Relaxed structures: SnSi2N4

In SnSi2N4, every Sn atom was replaced by Ge, Zr, Hf or Pb. Each began in the structure of SnSi2N4, and the atoms and the lattice relaxed within its symmetry.

SnSi2N4 (P21/m), relaxed in optB88-vdW (CP2K):
{"group": "P2_1/m", "cell": {"a": 7.995, "b": 3.086, "c": 8.167, "beta": 119.26}, "sites": [["N", "2e", 0.0625, 0.25, 0.3507], ["N", "2e", 0.3167, 0.25, 0.008], ["N", "2e", 0.3371, 0.75, 0.308], ["N", "2e", 0.3438, 0.75, 0.6533], ["Si", "2e", 0.1917, 0.75, 0.4126], ["Si", "2e", 0.4082, 0.25, 0.2483], ["Sn", "2e", 0.2313, 0.75, 0.8316]]}

GeSi2N4 (P21/m), relaxed in optB88-vdW (CP2K):
{"group": "P2_1/m", "cell": {"a": 7.774, "b": 2.984, "c": 7.812, "beta": 119.61}, "sites": [["Ge", "2e", 0.2319, 0.75, 0.8284], ["N", "2e", 0.0423, 0.25, 0.3391], ["N", "2e", 0.3051, 0.25, 0.9844], ["N", "2e", 0.3326, 0.75, 0.3031], ["N", "2e", 0.3379, 0.75, 0.6611], ["Si", "2e", 0.1794, 0.75, 0.4081], ["Si", "2e", 0.4069, 0.25, 0.2387]]}

ZrSi2N4 (P21/m), unstable to distortion according to a learned potential, relaxed in r2SCAN (VASP):
{"group": "P2_1/m", "cell": {"a": 7.931, "b": 3.053, "c": 7.943, "beta": 115.55}, "sites": [["N", "2e", 0.0229, 0.75, 0.6703], ["N", "2e", 0.2926, 0.25, 0.9696], ["N", "2e", 0.3254, 0.75, 0.2802], ["N", "2e", 0.367, 0.75, 0.703], ["Si", "2e", 0.2526, 0.75, 0.8434], ["Si", "2e", 0.3934, 0.25, 0.2139], ["Zr", "2e", 0.1617, 0.75, 0.4282]]}

ZrSi2N4 (P21/m), unstable to distortion according to a learned potential, relaxed in optB88-vdW (CP2K):
{"group": "P2_1/m", "cell": {"a": 7.972, "b": 3.072, "c": 7.987, "beta": 115.54}, "sites": [["N", "2e", 0.024, 0.75, 0.67], ["N", "2e", 0.2932, 0.25, 0.9707], ["N", "2e", 0.3259, 0.75, 0.2811], ["N", "2e", 0.3664, 0.75, 0.7027], ["Si", "2e", 0.2533, 0.75, 0.8445], ["Si", "2e", 0.3939, 0.25, 0.2151], ["Zr", "2e", 0.1608, 0.75, 0.4278]]}

HfSi2N4 (P21/m), unstable to distortion according to a learned potential, relaxed in r2SCAN (VASP):
{"group": "P2_1/m", "cell": {"a": 7.847, "b": 3.051, "c": 7.9, "beta": 115.33}, "sites": [["Hf", "2e", 0.1612, 0.75, 0.4302], ["N", "2e", 0.0202, 0.75, 0.6679], ["N", "2e", 0.2906, 0.25, 0.9698], ["N", "2e", 0.3223, 0.75, 0.2816], ["N", "2e", 0.3669, 0.75, 0.7019], ["Si", "2e", 0.2509, 0.75, 0.843], ["Si", "2e", 0.3915, 0.25, 0.2148]]}

HfSi2N4 (P21/m), unstable to distortion according to a learned potential, relaxed in optB88-vdW (CP2K):
{"group": "P2_1/m", "cell": {"a": 7.874, "b": 3.069, "c": 7.932, "beta": 115.37}, "sites": [["Hf", "2e", 0.16, 0.75, 0.4293], ["N", "2e", 0.0202, 0.75, 0.6673], ["N", "2e", 0.2913, 0.25, 0.9707], ["N", "2e", 0.3224, 0.75, 0.2827], ["N", "2e", 0.3656, 0.75, 0.7005], ["Si", "2e", 0.2513, 0.75, 0.8437], ["Si", "2e", 0.3921, 0.25, 0.2163]]}

PbSi2N4 (P21/m), relaxed in r2SCAN (VASP):
{"group": "P2_1/m", "cell": {"a": 8.092, "b": 3.08, "c": 8.3, "beta": 118.91}, "sites": [["N", "2e", 0.0285, 0.25, 0.6942], ["N", "2e", 0.2858, 0.25, 0.3563], ["N", "2e", 0.2963, 0.75, 0.6452], ["N", "2e", 0.3069, 0.75, 0.9816], ["Pb", "2e", 0.4068, 0.25, 0.1728], ["Si", "2e", 0.1564, 0.75, 0.7499], ["Si", "2e", 0.2167, 0.75, 0.4115]]}

PbSi2N4 (P21/m), relaxed in optB88-vdW (CP2K):
{"group": "P2_1/m", "cell": {"a": 8.13, "b": 3.124, "c": 8.377, "beta": 118.75}, "sites": [["N", "2e", 0.074, 0.25, 0.3619], ["N", "2e", 0.3282, 0.25, 0.0211], ["N", "2e", 0.3357, 0.75, 0.3079], ["N", "2e", 0.3492, 0.75, 0.647], ["Pb", "2e", 0.2305, 0.75, 0.8307], ["Si", "2e", 0.197, 0.75, 0.4152], ["Si", "2e", 0.4072, 0.25, 0.2518]]}

GeSi2N4 (P21/m), held on the lattice of SnSi2N4, relaxed in r2SCAN (VASP):
{"group": "P2_1/m", "cell": {"a": 7.962, "b": 3.054, "c": 8.095, "beta": 119.05}, "sites": [["Ge", "2e", 0.4038, 0.25, 0.1774], ["N", "2e", 0.0341, 0.25, 0.7028], ["N", "2e", 0.2931, 0.25, 0.3416], ["N", "2e", 0.3215, 0.75, 0.0222], ["N", "2e", 0.3232, 0.75, 0.6625], ["Si", "2e", 0.1738, 0.75, 0.7698], ["Si", "2e", 0.2239, 0.75, 0.4104]]}

GeSi2N4 (P21/m), held on the lattice of SnSi2N4, relaxed in PBEsol (VASP):
{"group": "P2_1/m", "cell": {"a": 7.966, "b": 3.057, "c": 8.106, "beta": 119.03}, "sites": [["Ge", "2e", 0.4037, 0.25, 0.1765], ["N", "2e", 0.0332, 0.25, 0.7021], ["N", "2e", 0.2944, 0.25, 0.3415], ["N", "2e", 0.3213, 0.75, 0.0217], ["N", "2e", 0.3239, 0.75, 0.6629], ["Si", "2e", 0.1732, 0.75, 0.769], ["Si", "2e", 0.2254, 0.75, 0.4108]]}

GeSi2N4 (P21/m), held on the lattice of SnSi2N4, relaxed in optB88-vdW (CP2K):
{"group": "P2_1/m", "cell": {"a": 7.995, "b": 3.086, "c": 8.167, "beta": 119.26}, "sites": [["Ge", "2e", 0.2263, 0.75, 0.825], ["N", "2e", 0.0496, 0.25, 0.3438], ["N", "2e", 0.3001, 0.25, 0.9807], ["N", "2e", 0.3325, 0.75, 0.2995], ["N", "2e", 0.3397, 0.75, 0.6625], ["Si", "2e", 0.1864, 0.75, 0.4117], ["Si", "2e", 0.4046, 0.25, 0.2327]]}
